In2AlGa3N2As4 (P1)

In2AlGa3N2As4 was built from InAl2NAs2 (Cm; itself made from AlAs by substitution) by replacing 75% of the Al by Ga in an ordered pattern.

How was it computed?
We optimised the atoms and lattice with plane-wave PBEsol in VASP. For comparison we relaxed it with the machine-learned potential PET-OMat-S.

Computing times, on virtual CPUs of a shared Intel Xeon server
Method | k-points | One run
PBEsol (VASP) | 6×5×5 | 3.4 min on 8 CPUs
r2SCAN (VASP) | 6×5×5 | 5.8 min on 6 CPUs
PET-OMat-S | n/a | under 1 s on 1 CPU
One run is the wall time to compute the 12-atom cell from scratch, at fixed geometry with those k-points, plus any analysis of its bands, orbitals and charges, which differs between methods.

The density of states is a broadened average over interpolated bands, and can be 20% or more from the value at the Fermi level itself. The k-mesh alone can make changes of about 3% in the density of states, so its trend here is hardly resolved.

Where are the atoms?
The crystal is triclinic (P1). Its primitive cell in fractional coordinates:
a, b, c = 6.566, 6.566, 6.64 Å; α, β, γ = 98.76°, 61.25°, 109.58°
N 0.3581 0.131 0.0219
N 0.8587 0.6318 0.0195
Ga 0.0222 0.9708 0.0104
Ga 0.5247 0.4725 0.0099
Ga 0.8429 0.5167 0.2815
Al 0.3399 0.0218 0.2765
As 0.5594 0.6063 0.6678
As 0.0599 0.1063 0.6674
As 0.2196 0.6313 0.3083
As 0.714 0.1264 0.3096
In 0.6253 0.0177 0.714
In 0.1253 0.5175 0.7131

What is known of its stability?
At 0 K, PET-OMat-S finds no imaginary vibration at the zone centre. Its PBEsol energy of mixing from InAl2NAs2 and InGa2NAs2 in the Cm structure is +9 meV/atom.

What does the calculation predict?
Property | PBEsol | PET-OMat-S
Formation energy (eV/atom) | −0.199 | −0.198
Volume per atom (Å³) | 19.70 | 20.51
Bulk modulus (GPa) | n/a | 72
Density of states within 0.4 eV of E_F (states/eV per atom) | 0.09 | n/a

It has no band gap in PBEsol.